AuGaSe2 (P4/nmm)

The starting structure is that of GeSe (Pnma), with Ge replaced by equal parts of Au and Ga in one ordered arrangement.

Method
We optimised the atoms and lattice with plane-wave PBE+D3(BJ) in GPAW, keeping the symmetry.

Computing times, on virtual CPUs of a shared server
Method | k-points | One run
PBE+D3(BJ) (GPAW) | 9×3×9 | 93 s on 2 CPUs
r2SCAN+rVV10 (VASP) | 9×3×9 | not given
One run is the wall time to compute the 8-atom cell from scratch, at fixed geometry with those k-points, plus any analysis of its bands, orbitals and charges, which differs between methods.

A machine-learned potential finds that this structure, once disturbed, distorts and gains at least 22 meV per atom. The density of states is a broadened average over interpolated bands, and can be 20% or more from the value at the Fermi level itself.

Structure
The crystal is tetragonal (P4/nmm). Its primitive cell in extended XYZ format, in Å:
8
Lattice="3.8236 0 0 0 10.933 0 0 0 3.8236" pbc="T T T"
Ga 0 6.845 0.956
Ga 1.912 4.088 2.868
Se 0 9.473 0.956
Se 1.912 6.72 2.868
Se 1.912 1.46 2.868
Se 0 4.213 0.956
Au 1.912 9.525 2.868
Au 0 1.408 0.956

Properties
Property | PBE+D3(BJ)
Formation energy (eV/atom) | −0.234
Volume per atom (Å³) | 19.98
Density of states at E_F (states/eV per atom) | 0.27

It has no band gap in PBE+D3(BJ), and the states at the Fermi level are mainly Se p and Au d.